Relaxed structures: BAs

Biaxial strain was applied to BAs in the (111) plane. Positive strain is tensile. The atoms and the rest of the lattice relaxed, so that the only stress is the imposed one.

BAs (F-43m), relaxed in BLYP (VASP):
{"group": "F-43m", "cell": {"a": 4.881}, "sites": [["As", "4a", 0, 0, 0], ["B", "4d", 0.25, 0.25, 0.75]]}

BAs (F-43m), -1.6% biaxial strain in the (111) plane, relaxed in PBEsol (Quantum ESPRESSO):
{"group": "R3m", "cell": {"a": 3.318, "c": 8.292}, "sites": [["As", "3a", 0, 0, 0.0007], ["B", "3a", 0, 0, 0.2493]]}

BAs (F-43m), -1.6% biaxial strain in the (111) plane, relaxed in BLYP (VASP):
{"group": "R3m", "cell": {"a": 3.396, "c": 8.48}, "sites": [["As", "3a", 0, 0, 0.9996], ["B", "3a", 0, 0, 0.7504]]}

BAs (F-43m), -1.6% biaxial strain in the (111) plane, relaxed in MS2 (GPAW):
{"group": "R3m", "cell": {"a": 3.322, "c": 8.302}, "sites": [["As", "3a", 0, 0, 0.0006], ["B", "3a", 0, 0, 0.2494]]}

BAs (F-43m), -1.6% biaxial strain in the (111) plane, relaxed in optB88-vdW (CP2K):
{"group": "R3m", "cell": {"a": 3.354, "c": 8.377}, "sites": [["As", "3a", 0, 0, 0.0005], ["B", "3a", 0, 0, 0.2495]]}

BAs (F-43m), -0.8% biaxial strain in the (111) plane, relaxed in PBEsol (Quantum ESPRESSO):
{"group": "R3m", "cell": {"a": 3.345, "c": 8.275}, "sites": [["As", "3a", 0, 0, 0.9997], ["B", "3a", 0, 0, 0.7503]]}

BAs (F-43m), -0.8% biaxial strain in the (111) plane, relaxed in BLYP (VASP):
{"group": "R3m", "cell": {"a": 3.424, "c": 8.467}, "sites": [["As", "3a", 0, 0, 0.0002], ["B", "3a", 0, 0, 0.2498]]}

BAs (F-43m), -0.8% biaxial strain in the (111) plane, relaxed in MS2 (GPAW):
{"group": "R3m", "cell": {"a": 3.349, "c": 8.286}, "sites": [["As", "3a", 0, 0, 0.0003], ["B", "3a", 0, 0, 0.2497]]}

BAs (F-43m), -0.8% biaxial strain in the (111) plane, relaxed in optB88-vdW (CP2K):
{"group": "R3m", "cell": {"a": 3.381, "c": 8.363}, "sites": [["As", "3a", 0, 0, 0.9997], ["B", "3a", 0, 0, 0.7502]]}

BAs (F-43m), +0.8% biaxial strain in the (111) plane, relaxed in PBEsol (Quantum ESPRESSO):
{"group": "R3m", "cell": {"a": 3.399, "c": 8.244}, "sites": [["As", "3a", 0, 0, 0.0003], ["B", "3a", 0, 0, 0.7497]]}

BAs (F-43m), +0.8% biaxial strain in the (111) plane, relaxed in BLYP (VASP):
{"group": "R3m", "cell": {"a": 3.479, "c": 8.442}, "sites": [["As", "3a", 0, 0, 0.0002], ["B", "3a", 0, 0, 0.7498]]}

BAs (F-43m), +0.8% biaxial strain in the (111) plane, relaxed in MS2 (GPAW):
{"group": "R3m", "cell": {"a": 3.403, "c": 8.254}, "sites": [["As", "3a", 0, 0, 0.0003], ["B", "3a", 0, 0, 0.7497]]}

BAs (F-43m), +0.8% biaxial strain in the (111) plane, relaxed in optB88-vdW (CP2K):
{"group": "R3m", "cell": {"a": 3.436, "c": 8.336}, "sites": [["As", "3a", 0, 0, 0.0002], ["B", "3a", 0, 0, 0.7498]]}

BAs (F-43m), +1.6% biaxial strain in the (111) plane, relaxed in PBEsol (Quantum ESPRESSO):
{"group": "R3m", "cell": {"a": 3.426, "c": 8.229}, "sites": [["As", "3a", 0, 0, 0.0006], ["B", "3a", 0, 0, 0.7494]]}

BAs (F-43m), +1.6% biaxial strain in the (111) plane, relaxed in BLYP (VASP):
{"group": "R3m", "cell": {"a": 3.506, "c": 8.43}, "sites": [["As", "3a", 0, 0, 0.0004], ["B", "3a", 0, 0, 0.7496]]}

BAs (F-43m), +1.6% biaxial strain in the (111) plane, relaxed in MS2 (GPAW):
{"group": "R3m", "cell": {"a": 3.43, "c": 8.239}, "sites": [["As", "3a", 0, 0, 0.0005], ["B", "3a", 0, 0, 0.7495]]}

BAs (F-43m), +1.6% biaxial strain in the (111) plane, relaxed in optB88-vdW (CP2K):
{"group": "R3m", "cell": {"a": 3.463, "c": 8.322}, "sites": [["As", "3a", 0, 0, 0.0004], ["B", "3a", 0, 0, 0.7496]]}

BAs (F-43m), +1.6% biaxial strain in the (111) plane, other dimensions held, relaxed in PBEsol (Quantum ESPRESSO):
{"group": "R3m", "cell": {"a": 3.426, "c": 8.259}, "sites": [["As", "3a", 0, 0, 0.0005], ["B", "3a", 0, 0, 0.7495]]}

BAs (F-43m), +1.6% biaxial strain in the (111) plane, other dimensions held, relaxed in BLYP (VASP):
{"group": "R3m", "cell": {"a": 3.506, "c": 8.454}, "sites": [["As", "3a", 0, 0, 0.0003], ["B", "3a", 0, 0, 0.7497]]}

BAs (F-43m), +1.6% biaxial strain in the (111) plane, other dimensions held, relaxed in MS2 (GPAW):
{"group": "R3m", "cell": {"a": 3.43, "c": 8.27}, "sites": [["As", "3a", 0, 0, 0.0004], ["B", "3a", 0, 0, 0.7496]]}

BAs (F-43m), +1.6% biaxial strain in the (111) plane, other dimensions held, relaxed in optB88-vdW (CP2K):
{"group": "R3m", "cell": {"a": 3.463, "c": 8.349}, "sites": [["As", "3a", 0, 0, 0.0004], ["B", "3a", 0, 0, 0.7496]]}
